Relaxed structures: Ga3Al2PAs4

The amount of S in Ga3Al2PAs4 was varied, by putting it in place of one As atom (site 4 of 4) in cells of 40 and 10 atoms. In each cell the atoms and the lattice relaxed.

Ga3Al2PAs4 (R3m), relaxed in r2SCAN (VASP):
{"group": "R3m", "cell": {"a": 3.98, "c": 48.743}, "sites": [["Al", "3a", 0, 0, 0.1984], ["Al", "3a", 0, 0, 0.5993], ["As", "3a", 0, 0, 0.0504], ["As", "3a", 0, 0, 0.2489], ["As", "3a", 0, 0, 0.451], ["As", "3a", 0, 0, 0.6496], ["Ga", "3a", 0, 0, 0.0001], ["Ga", "3a", 0, 0, 0.4007], ["Ga", "3a", 0, 0, 0.8014], ["P", "3a", 0, 0, 0.8501]]}

Ga3Al2PAs4 (R3m), relaxed in PBEsol (VASP):
{"group": "R3m", "cell": {"a": 3.978, "c": 48.71}, "sites": [["Al", "3a", 0, 0, 0.1983], ["Al", "3a", 0, 0, 0.5993], ["As", "3a", 0, 0, 0.0504], ["As", "3a", 0, 0, 0.2488], ["As", "3a", 0, 0, 0.451], ["As", "3a", 0, 0, 0.6498], ["Ga", "3a", 0, 0, 0.0002], ["Ga", "3a", 0, 0, 0.4007], ["Ga", "3a", 0, 0, 0.8014], ["P", "3a", 0, 0, 0.85]]}

Ga3Al2PAs4 (R3m), relaxed in LDA (CP2K):
{"group": "R3m", "cell": {"a": 3.949, "c": 48.348}, "sites": [["Al", "3a", 0, 0, 0.1984], ["Al", "3a", 0, 0, 0.5993], ["As", "3a", 0, 0, 0.0504], ["As", "3a", 0, 0, 0.2489], ["As", "3a", 0, 0, 0.451], ["As", "3a", 0, 0, 0.6497], ["Ga", "3a", 0, 0, 0.0002], ["Ga", "3a", 0, 0, 0.4007], ["Ga", "3a", 0, 0, 0.8014], ["P", "3a", 0, 0, 0.8501]]}

S substituting for As (site 4 of 4) in Ga3Al2PAs4 (R3m), 6.25% S, relaxed in r2SCAN (VASP):
{"group": "R3m", "cell": {"a": 7.967, "c": 48.569}, "sites": [["Al", "3a", 0, 0, 0.3019], ["Al", "3a", 0, 0, 0.8999], ["Al", "9b", 0.0004, 0.5002, 0.9013], ["Al", "9b", 0.1673, 0.3346, 0.6349], ["As", "3a", 0, 0, 0.0493], ["As", "3a", 0, 0, 0.2512], ["As", "3a", 0, 0, 0.4493], ["As", "9b", 0.0026, 0.5013, 0.4499], ["As", "9b", 0.1669, 0.3338, 0.382], ["As", "9b", 0.1678, 0.3355, 0.584], ["As", "9b", 0.168, 0.3359, 0.1842], ["Ga", "3a", 0, 0, 0.0999], ["Ga", "3a", 0, 0, 0.4995], ["Ga", "3a", 0, 0, 0.6981], ["Ga", "9b", 0.0002, 0.5001, 0.099], ["Ga", "9b", 0.001, 0.5005, 0.6985], ["Ga", "9b", 0.1698, 0.3395, 0.8334], ["P", "3a", 0, 0, 0.6492], ["P", "9b", 0.0003, 0.5001, 0.6497], ["S", "3a", 0, 0, 0.8511]]}

S substituting for As (site 4 of 4) in Ga3Al2PAs4 (R3m), 6.25% S, relaxed in PBEsol (VASP):
{"group": "R3m", "cell": {"a": 7.973, "c": 48.381}, "sites": [["Al", "3a", 0, 0, 0.3023], ["Al", "3a", 0, 0, 0.8995], ["Al", "9b", 0.0004, 0.5002, 0.9015], ["Al", "9b", 0.1676, 0.3352, 0.6351], ["As", "3a", 0, 0, 0.0495], ["As", "3a", 0, 0, 0.2514], ["As", "3a", 0, 0, 0.4491], ["As", "9b", 0.0032, 0.5016, 0.4497], ["As", "9b", 0.1671, 0.3342, 0.3819], ["As", "9b", 0.1681, 0.3363, 0.584], ["As", "9b", 0.1684, 0.3367, 0.1841], ["Ga", "3a", 0, 0, 0.1002], ["Ga", "3a", 0, 0, 0.4993], ["Ga", "3a", 0, 0, 0.6979], ["Ga", "9b", 0.0004, 0.5002, 0.099], ["Ga", "9b", 0.001, 0.5005, 0.6987], ["Ga", "9b", 0.17, 0.3399, 0.8333], ["P", "3a", 0, 0, 0.649], ["P", "9b", 0.0005, 0.5002, 0.6499], ["S", "3a", 0, 0, 0.8503]]}

S substituting for As (site 4 of 4) in Ga3Al2PAs4 (R3m), 6.25% S, relaxed in LDA (CP2K):
{"group": "R3m", "cell": {"a": 7.914, "c": 48.058}, "sites": [["Al", "3a", 0, 0, 0.1003], ["Al", "3a", 0, 0, 0.6979], ["Al", "9b", 0.0018, 0.5009, 0.6983], ["Al", "9b", 0.1669, 0.3338, 0.4319], ["As", "3a", 0, 0, 0.5509], ["As", "3a", 0, 0, 0.7487], ["As", "3a", 0, 0, 0.9505], ["As", "9b", 0.0007, 0.5004, 0.9514], ["As", "9b", 0.0025, 0.5013, 0.7494], ["As", "9b", 0.0031, 0.5016, 0.1492], ["As", "9b", 0.1682, 0.3365, 0.8836], ["Ga", "3a", 0, 0, 0.302], ["Ga", "3a", 0, 0, 0.5007], ["Ga", "3a", 0, 0, 0.8997], ["Ga", "9b", 0.0057, 0.5028, 0.5], ["Ga", "9b", 0.1668, 0.3336, 0.2343], ["Ga", "9b", 0.1672, 0.3344, 0.6347], ["P", "3a", 0, 0, 0.351], ["P", "9b", 0.1669, 0.3338, 0.6835], ["S", "3a", 0, 0, 0.1495]]}

S substituting for As (site 4 of 4) in Ga3Al2PAs4 (R3m), 25% S, spin-polarized, relaxed in r2SCAN (VASP):
10
Lattice="-4.0362 0 0 2.0181 -3.4954 0 -2.0181 1.1651 15.7442" pbc="T T T"
As -4.036 0 2.286
Ga -2.018 -1.165 3.09
As -2.018 -1.165 5.553
Ga 0 -2.33 6.353
P 0 -2.33 8.739
Al -4.036 0 9.427
As -4.036 0 11.903
Al -2.018 -1.165 12.655
S -2.018 -1.165 14.956
Ga 0 -2.33 15.567

S substituting for As (site 4 of 4) in Ga3Al2PAs4 (R3m), 25% S, spin-polarized, relaxed in PBEsol (VASP):
10
Lattice="-4.031 0 0 2.0155 -3.4909 0 -2.0155 1.1636 15.717" pbc="T T T"
As -4.031 0 2.293
Ga -2.015 -1.164 3.093
As -2.015 -1.164 5.548
Ga 0 -2.327 6.343
P 0 -2.327 8.721
Al -4.031 0 9.396
As -4.031 0 11.874
Al -2.015 -1.164 12.621
S -2.015 -1.164 14.934
Ga 0 -2.327 15.551

S substituting for As (site 4 of 4) in Ga3Al2PAs4 (R3m), 25% S, spin-polarized, relaxed in LDA (CP2K):
10
Lattice="-3.9994 0 0 1.9997 -3.4636 0 -1.9997 1.1545 15.6049" pbc="T T T"
As -3.999 0 2.273
Ga -2 -1.155 3.067
As -2 -1.155 5.505
Ga 0 -2.309 6.297
P 0 -2.309 8.661
Al -3.999 0 9.336
As -3.999 0 11.793
Al -2 -1.155 12.531
S -2 -1.155 14.826
Ga 0 -2.309 15.438
